Relaxed structures: SnCSi14

One point defect at a time was put into SnCSi14: Si vacancy (site 2 of 5); Si vacancy (site 3 of 5); Si vacancy (site 5 of 5). The perfect cell has 32 atoms. Its lattice was held, and the atoms relaxed.

A neutral Si vacancy (site 2 of 5) in SnCSi14 (P-42m), 32-atom cell, relaxed in PBEsol:
{"group": "I-4m2", "cell": {"a": 7.591, "c": 21.321}, "sites": [["C", "4e", 0, 0, 0.2456], ["Si", "2d", 0, 0.5, 0.75], ["Si", "4f", 0, 0.5, 0.5035], ["Si", "8i", 0, 0.2166, 0.8048], ["Si", "8i", 0, 0.2172, 0.2941], ["Si", "8i", 0, 0.2643, 0.5732], ["Si", "8i", 0, 0.2747, 0.07], ["Si", "16j", 0.2417, 0.2532, 0.3637], ["Sn", "2a", 0, 0, 0], ["Sn", "2b", 0, 0, 0.5]]}

A neutral Si vacancy (site 3 of 5) in SnCSi14 (P-42m), 32-atom cell, relaxed in PBEsol:
31
Lattice="-5.3679 5.3679 0 -5.3679 -5.3679 0 5.3679 0 10.6606" pbc="T T T"
Si -7.877 -2.723 0.121
Si -2.858 -2.645 0.121
C -5.413 0.035 0.057
C -5.323 5.333 0.057
Si -6.6 1.209 1.136
Si -4.136 4.159 1.136
Si -4.435 -1.1 1.351
Si -0.933 1.1 1.351
Si -8.052 0 2.532
Si -2.684 0 2.533
Si -5.368 2.684 2.507
Si -4.412 -3.976 3.448
Si -6.324 -1.392 3.448
Si -1.578 -1.567 3.872
Si -3.79 1.567 3.872
Si -3.064 -2.795 5.159
Si -2.304 2.795 5.159
Sn 0.001 -0.137 5.323
Sn -5.369 0.137 5.323
Si -1.631 -3.852 6.743
Si 1.631 -1.516 6.743
Si -3.996 -1.429 6.834
Si -1.372 1.429 6.834
Si 0 -2.684 8.076
Si -2.684 0 8.173
Si 2.684 0 8.2
Si 0 2.684 8.293
Si -1.116 -1.149 9.535
Si -4.252 1.149 9.535
Si 1.215 1.144 9.652
Si -1.215 4.224 9.652

A neutral Si vacancy (site 5 of 5) in SnCSi14 (P-42m), 32-atom cell, relaxed in PBEsol:
{"group": "I-4m2", "cell": {"a": 7.591, "c": 21.321}, "sites": [["C", "2a", 0, 0, 0], ["C", "2b", 0, 0, 0.5], ["Si", "2c", 0, 0.5, 0.25], ["Si", "4f", 0, 0.5, 0.0033], ["Si", "8i", 0, 0.2111, 0.055], ["Si", "8i", 0, 0.2148, 0.5504], ["Si", "8i", 0, 0.2653, 0.3195], ["Si", "8i", 0, 0.3299, 0.8211], ["Si", "16j", 0.2435, 0.2535, 0.6169], ["Sn", "4e", 0, 0, 0.2442]]}
